Relaxed structures: W2Ti2Si3Ge

Biaxial strain was applied to W2Ti2Si3Ge in the (010) plane. Positive strain is tensile. Indices refer to the conventional cell of the ordered crystal (Pmm2). The atoms and the rest of the lattice relaxed, so that the only stress is the imposed one.

W2Ti2Si3Ge (Pmm2), -2% biaxial strain in the (010) plane, relaxed in PBEsol (VASP):
{"group": "Pmm2", "cell": {"a": 2.98, "b": 8.16, "c": 4.685}, "sites": [["Ge", "1c", 0.5, 0, 0.8797], ["Si", "1a", 0, 0, 0.377], ["Si", "1b", 0, 0.5, 0.3784], ["Si", "1d", 0.5, 0.5, 0.8641], ["Ti", "2g", 0, 0.2539, 0.0252], ["W", "2h", 0.5, 0.2511, 0.5222]]}

W2Ti2Si3Ge (Pmm2), -1% biaxial strain in the (010) plane, relaxed in PBEsol (VASP):
{"group": "Pmm2", "cell": {"a": 3.011, "b": 8.103, "c": 4.733}, "sites": [["Ge", "1c", 0.5, 0, 0.8799], ["Si", "1a", 0, 0, 0.3764], ["Si", "1b", 0, 0.5, 0.3795], ["Si", "1d", 0.5, 0.5, 0.8632], ["Ti", "2g", 0, 0.2542, 0.0253], ["W", "2h", 0.5, 0.2508, 0.5221]]}

W2Ti2Si3Ge (Pmm2), +1% biaxial strain in the (010) plane, relaxed in PBEsol (VASP):
{"group": "Pmm2", "cell": {"a": 3.072, "b": 7.973, "c": 4.828}, "sites": [["Ge", "1c", 0.5, 0, 0.8808], ["Si", "1a", 0, 0, 0.3748], ["Si", "1b", 0, 0.5, 0.3811], ["Si", "1d", 0.5, 0.5, 0.8623], ["Ti", "2g", 0, 0.2548, 0.0256], ["W", "2h", 0.5, 0.2503, 0.5219]]}

W2Ti2Si3Ge (Pmm2), +2% biaxial strain in the (010) plane, relaxed in PBEsol (VASP):
{"group": "Pmm2", "cell": {"a": 3.102, "b": 7.9, "c": 4.876}, "sites": [["Ge", "1c", 0.5, 0, 0.8817], ["Si", "1a", 0, 0, 0.3737], ["Si", "1b", 0, 0.5, 0.3809], ["Si", "1d", 0.5, 0.5, 0.8632], ["Ti", "2g", 0, 0.255, 0.0253], ["W", "2h", 0.5, 0.2502, 0.5219]]}

W2Ti2Si3Ge (Pmm2), +2% biaxial strain in the (010) plane, other dimensions held, relaxed in PBEsol (VASP):
{"group": "Pmm2", "cell": {"a": 3.102, "b": 8.04, "c": 4.876}, "sites": [["Ge", "1c", 0.5, 0, 0.879], ["Si", "1a", 0, 0, 0.3754], ["Si", "1b", 0, 0.5, 0.3826], ["Si", "1d", 0.5, 0.5, 0.8587], ["Ti", "2g", 0, 0.2551, 0.0269], ["W", "2h", 0.5, 0.2502, 0.5223]]}
